Relaxed structures: Nb2MoN3

A uniaxial stress strained Nb2MoN3 along [1-100]. Positive strain is tensile. The atoms and the rest of the lattice relaxed, so that the only stress is the imposed one.

Nb2MoN3 (P-6m2), -3% uniaxial strain along [1-100], relaxed in r2SCAN (VASP):
{"group": "Amm2", "cell": {"a": 16.749, "b": 2.979, "c": 4.958}, "sites": [["Mo", "4c", 0.166, 0, 0.6679], ["N", "4c", 0.0844, 0, 0.9976], ["N", "4c", 0.2463, 0, 0.9997], ["N", "4c", 0.4155, 0, 0.0001], ["Nb", "2a", 0, 0, 0.3335], ["Nb", "2b", 0.5, 0, 0.666], ["Nb", "4c", 0.332, 0, 0.335]]}

Nb2MoN3 (P-6m2), -3% uniaxial strain along [1-100], relaxed in PBEsol (VASP):
{"group": "Amm2", "cell": {"a": 16.499, "b": 2.969, "c": 4.941}, "sites": [["Mo", "4c", 0.1659, 0, 0.6669], ["N", "4c", 0.0843, 0, 0.9986], ["N", "4c", 0.2464, 0, 0.9997], ["N", "4c", 0.4155, 0, 0.9997], ["Nb", "2a", 0, 0, 0.3346], ["Nb", "2b", 0.5, 0, 0.6643], ["Nb", "4c", 0.3318, 0, 0.3356]]}

Nb2MoN3 (P-6m2), -1.5% uniaxial strain along [1-100], relaxed in r2SCAN (VASP):
{"group": "Amm2", "cell": {"a": 16.694, "b": 2.965, "c": 5.034}, "sites": [["Mo", "4c", 0.1659, 0, 0.6677], ["N", "4c", 0.0843, 0, 0.9987], ["N", "4c", 0.2463, 0, 0.9997], ["N", "4c", 0.4155, 0, 0], ["Nb", "2a", 0, 0, 0.3333], ["Nb", "2b", 0.5, 0, 0.6664], ["Nb", "4c", 0.3319, 0, 0.334]]}

Nb2MoN3 (P-6m2), -1.5% uniaxial strain along [1-100], relaxed in PBEsol (VASP):
{"group": "Amm2", "cell": {"a": 16.444, "b": 2.955, "c": 5.018}, "sites": [["Mo", "4c", 0.1659, 0, 0.6672], ["N", "4c", 0.0842, 0, 0.9993], ["N", "4c", 0.2464, 0, 0.9996], ["N", "4c", 0.4155, 0, 0.9998], ["Nb", "2a", 0, 0, 0.3339], ["Nb", "2b", 0.5, 0, 0.6653], ["Nb", "4c", 0.3317, 0, 0.3345]]}

Nb2MoN3 (P-6m2), +1.5% uniaxial strain along [1-100], relaxed in r2SCAN (VASP):
{"group": "Amm2", "cell": {"a": 16.598, "b": 2.937, "c": 5.188}, "sites": [["Mo", "4c", 0.1659, 0, 0.3358], ["N", "4c", 0.0842, 0, 0.9985], ["N", "4c", 0.2464, 0, 0.9993], ["N", "4c", 0.4155, 0, 0.9998], ["Nb", "2a", 0, 0, 0.6664], ["Nb", "2b", 0.5, 0, 0.3329], ["Nb", "4c", 0.3318, 0, 0.6669]]}

Nb2MoN3 (P-6m2), +1.5% uniaxial strain along [1-100], relaxed in PBEsol (VASP):
{"group": "Amm2", "cell": {"a": 16.338, "b": 2.928, "c": 5.171}, "sites": [["Mo", "4c", 0.1659, 0, 0.3346], ["N", "4c", 0.0841, 0, 0.9994], ["N", "4c", 0.2466, 0, 0.9994], ["N", "4c", 0.4155, 0, 0.9996], ["Nb", "2a", 0, 0, 0.6671], ["Nb", "2b", 0.5, 0, 0.332], ["Nb", "4c", 0.3317, 0, 0.6675]]}

Nb2MoN3 (P-6m2), +3% uniaxial strain along [1-100], relaxed in r2SCAN (VASP):
{"group": "Amm2", "cell": {"a": 16.553, "b": 2.924, "c": 5.264}, "sites": [["Mo", "4c", 0.1659, 0, 0.3399], ["N", "4c", 0.0841, 0, 0.9978], ["N", "4c", 0.2467, 0, 0.9975], ["N", "4c", 0.4154, 0, 0.9991], ["Nb", "2a", 0, 0, 0.6664], ["Nb", "2b", 0.5, 0, 0.3318], ["Nb", "4c", 0.3318, 0, 0.6665]]}

Nb2MoN3 (P-6m2), +3% uniaxial strain along [1-100], relaxed in PBEsol (VASP):
{"group": "Amm2", "cell": {"a": 16.293, "b": 2.915, "c": 5.247}, "sites": [["Mo", "4c", 0.1658, 0, 0.3379], ["N", "4c", 0.084, 0, 0.9989], ["N", "4c", 0.2468, 0, 0.998], ["N", "4c", 0.4154, 0, 0.9988], ["Nb", "2a", 0, 0, 0.6676], ["Nb", "2b", 0.5, 0, 0.3305], ["Nb", "4c", 0.3317, 0, 0.6674]]}

Nb2MoN3 (P-6m2), +3% uniaxial strain along [1-100], other dimensions held, relaxed in r2SCAN (VASP):
{"group": "Amm2", "cell": {"a": 16.644, "b": 2.951, "c": 5.264}, "sites": [["Mo", "4c", 0.1659, 0, 0.3394], ["N", "4c", 0.0841, 0, 0.9979], ["N", "4c", 0.2466, 0, 0.9978], ["N", "4c", 0.4154, 0, 0.9993], ["Nb", "2a", 0, 0, 0.6663], ["Nb", "2b", 0.5, 0, 0.3324], ["Nb", "4c", 0.3318, 0, 0.6662]]}

Nb2MoN3 (P-6m2), +3% uniaxial strain along [1-100], other dimensions held, relaxed in PBEsol (VASP):
{"group": "Amm2", "cell": {"a": 16.388, "b": 2.941, "c": 5.247}, "sites": [["Mo", "4c", 0.1658, 0, 0.3385], ["N", "4c", 0.0839, 0, 0.9993], ["N", "4c", 0.2468, 0, 0.9979], ["N", "4c", 0.4154, 0, 0.9987], ["Nb", "2a", 0, 0, 0.6672], ["Nb", "2b", 0.5, 0, 0.3308], ["Nb", "4c", 0.3316, 0, 0.6666]]}
